Computed properties of AlSi2S6 (C222)

AlSi2S6 was derived from AlSi2O6 (C222) by replacing O by S.

How was it computed?
We optimised the atoms and lattice with plane-wave PBEsol in VASP, keeping the symmetry. For comparison we relaxed it with the machine-learned potential MACE-MPA-0.

Computing times, on virtual CPUs of a shared server
Method | k-points | One run
PBEsol (VASP) | 6×6×4 | 2.9 min on 2 CPUs
MACE-MPA-0 | n/a | 1.2 s on 1 CPU
One run is the wall time to compute the 9-atom cell from scratch, at fixed geometry with those k-points, plus any analysis of its bands, orbitals and charges, which differs between methods.

A machine-learned potential finds that this structure, once disturbed, distorts and gains at least 145 meV per atom. The density of states is a broadened average over interpolated bands, and can be 20% or more from the value at the Fermi level itself. The formation energy's elemental references include the S8 molecule.

Where are the atoms?
data_AlSi2S6
_symmetry_space_group_name_H-M 'C222'
_symmetry_Int_Tables_number 21
_cell_length_a 6.337
_cell_length_b 10.645
_cell_length_c 7.291
_cell_angle_alpha 90
_cell_angle_beta 90
_cell_angle_gamma 90
loop_
_atom_site_label
_atom_site_fract_x
_atom_site_fract_y
_atom_site_fract_z
S1 0 0.1727 0
S2 0.2498 0.081 0.6833
Al1 0 0.5 0.5
Si1 0.25 0.75 0.1662

What does the calculation predict?
Formation energy (eV/atom): PBEsol gives −0.396, MACE-MPA-0 gives −0.474
Volume per atom (Å³): PBEsol gives 27.32, MACE-MPA-0 gives 28.60
Density of states at E_F (states/eV per atom): PBEsol gives 0.67

It has no band gap in PBEsol, and the states at the Fermi level are mainly S p.

What is known of its stability?
At 0 K, MACE-MPA-0 finds it unstable, with imaginary vibration at the zone centre (down to 72i cm⁻¹).